Computed properties of HCoS2 (Cmcm)

This crystal was built from HFeO2 (Cmcm) by replacing O by S, then replacing Fe by Co.

Method
We optimised the atoms and lattice with plane-wave PBEsol in VASP, keeping the symmetry. For comparison we relaxed it with the machine-learned potential PET-OMat-S and r2SCAN (VASP).

Computing times, on virtual CPUs of a shared server
Method | k-points | One run
PBEsol (VASP) | 11×8×11 | 2.6 min on 2 CPUs
r2SCAN (VASP) | 11×8×11 | 2.2 min on 8 CPUs
PET-OMat-S | n/a | under 1 s on 1 CPU
One run is the wall time to compute the 8-atom cell from scratch, at fixed geometry with those k-points, plus any analysis of its bands, orbitals and charges, which differs between methods.

A machine-learned potential finds that this structure, once disturbed, distorts and gains at least 61 meV per atom. The density of states is a broadened average over interpolated bands, and can be 20% or more from the value at the Fermi level itself. The properties listed below are for a state with no moment on Co. The formation energy's elemental references include the S8 molecule.

Structure
The crystal is orthorhombic (Cmcm). Its primitive cell in JSON:
{"lattice_angstrom": [[3.3603, 0.0, -0.0005], [0.0007, 0.0, 4.4043], [1.6801, -7.2542, -0.0003]], "species": ["H", "H", "S", "S", "S", "S", "Co", "Co"], "fractional": [[0.0, 0.0, 0.0], [0.0, 0.5, 0.0], [0.7184, 0.25, 0.5631], [0.2816, 0.75, 0.4369], [0.9173, 0.25, 0.1655], [0.0827, 0.75, 0.8345], [0.3192, 0.25, 0.3616], [0.6808, 0.75, 0.6384]]}

Properties
Property | Method and value
Formation energy (eV/atom) | PBEsol gives −0.335, PET-OMat-S gives −0.241
Volume per atom (Å³) | PBEsol gives 13.42, PET-OMat-S gives 14.01, r2SCAN gives 13.75
Bulk modulus (GPa) | PET-OMat-S gives 95
Density of states at E_F (states/eV per atom) | PBEsol gives 0.25, r2SCAN gives 0.18

It has no band gap in PBEsol, and the states at the Fermi level are mainly Co d and S p. Local-orbital LDA in the program CP2K disagrees on the formation energy, giving −0.500 eV/atom.

Stability
At 0 K, PET-OMat-S finds it unstable, with imaginary vibration at the zone centre (down to 822i cm⁻¹).